Relaxed structures: Ti2SiGe

Shear strain was applied to Ti2SiGe between [001] and [010]. The strain is the decrease of the right angle between them, in hundredths of a radian. Indices refer to the conventional cell of the ordered crystal (Pmmm). Only the atoms relaxed in the strained cells.

Ti2SiGe (Pmmm), +1.12% shear strain between [001] and [010], relaxed in PBEsol:
{"group": "P2/m", "cell": {"a": 3.767, "b": 3.627, "c": 4.347, "beta": 90.64}, "sites": [["Ge", "1h", 0.5, 0.5, 0.5], ["Si", "1d", 0.5, 0, 0], ["Ti", "1b", 0, 0.5, 0], ["Ti", "1c", 0, 0, 0.5]]}

Ti2SiGe (Pmmm), +2.25% shear strain between [001] and [010], relaxed in PBEsol:
{"group": "P2/m", "cell": {"a": 3.767, "b": 3.627, "c": 4.348, "beta": 91.29}, "sites": [["Ge", "1h", 0.5, 0.5, 0.5], ["Si", "1d", 0.5, 0, 0], ["Ti", "1b", 0, 0.5, 0], ["Ti", "1c", 0, 0, 0.5]]}

Ti2SiGe (Pmmm), +3.38% shear strain between [001] and [010], relaxed in PBEsol:
{"group": "P2/m", "cell": {"a": 3.768, "b": 3.627, "c": 4.348, "beta": 91.94}, "sites": [["Ge", "1h", 0.5, 0.5, 0.5], ["Si", "1d", 0.5, 0, 0], ["Ti", "1b", 0, 0.5, 0], ["Ti", "1c", 0, 0, 0.5]]}
